Crystal record: Ti5WNi4 (P4/mmm)

Ti5WNi4 was derived from Ti5WRu4 (P4/mmm) by replacing Ru by Ni.

How was it computed?
PBEsol: plane-wave DFT (VASP), gave the structure
MACE-MPA-0: machine-learned potential, relaxed for itself

Computing times, on virtual CPUs of a shared Intel Xeon server
Method | k-points | One run
PBEsol (VASP) | 11×11×2 | 2.8 min on 2 CPUs
r2SCAN (VASP) | 11×11×2 | 9.1 min on 2 CPUs
MACE-MPA-0 | n/a | under 1 s on 1 CPU
One run is the wall time to compute the 10-atom cell from scratch, at fixed geometry with those k-points, plus any analysis of its bands, orbitals and charges, which differs between methods.

A machine-learned potential finds that this structure, once disturbed, distorts and gains at least 13 meV per atom. The properties listed below are for a state with no moment on Ni. The density of states is a broadened average over interpolated bands, and can be 20% or more from the value at the Fermi level itself.

What does the calculation predict?
Property | Method and value
Formation energy (eV/atom) | PBEsol gives −0.296, MACE-MPA-0 gives −0.296
Volume per atom (Å³) | PBEsol gives 13.60, MACE-MPA-0 gives 14.10
Bulk modulus (GPa) | MACE-MPA-0 gives 144
Density of states at E_F (states/eV per atom) | PBEsol gives 1.22

It has no band gap in PBEsol, and the states at the Fermi level are mainly Ti d and Ni d.

What is known of its stability?
At 0 K, MACE-MPA-0 finds it unstable, with imaginary vibration in a supercell of 40 atoms (down to 102i cm⁻¹).

Where are the atoms?
The crystal is tetragonal (P4/mmm). Its primitive cell in POSCAR format:
Ti5WNi4
1.0
3.0901 0 0
0 3.0901 0
0 0 14.2386
Ti Ni W
5 4 1
Direct
0 0 0
0 0 0.1923
0 0 0.8077
0 0 0.3931
0 0 0.6069
0.5 0.5 0.0964
0.5 0.5 0.9036
0.5 0.5 0.2869
0.5 0.5 0.7131
0.5 0.5 0.5